Relaxed structures: CoFe

Films of CoFe with (100) faces were cut to different thicknesses. Each has the bulk's composition, and bare surfaces. The in-plane lattice was held at the bulk's, and all atoms relaxed.

The (100) surface of CoFe (Cmmm), 5.6 Å film, spin-polarized, relaxed in PBEsol (Quantum ESPRESSO):
8
Lattice="3.9436 0 0 0 3.989 0 0 0 17.1837" pbc="T T F"
Fe 1.972 0 6.522
Co 0 1.995 6.632
Co 0 0 7.833
Fe 1.972 1.995 7.866
Fe 1.972 0 9.318
Co 0 1.995 9.351
Co 0 0 10.552
Fe 1.972 1.995 10.662

The (100) surface of CoFe (Cmmm), 8.4 Å film, spin-polarized, relaxed in PBEsol (Quantum ESPRESSO):
12
Lattice="3.9436 0 0 0 3.989 0 0 0 19.9729" pbc="T T F"
Fe 1.972 0 6.534
Co 0 1.995 6.63
Co 0 0 7.851
Fe 1.972 1.995 7.877
Fe 1.972 0 9.297
Co 0 1.995 9.312
Co 0 0 10.661
Fe 1.972 1.995 10.676
Fe 1.972 0 12.096
Co 0 1.995 12.122
Co 0 0 13.343
Fe 1.972 1.995 13.439
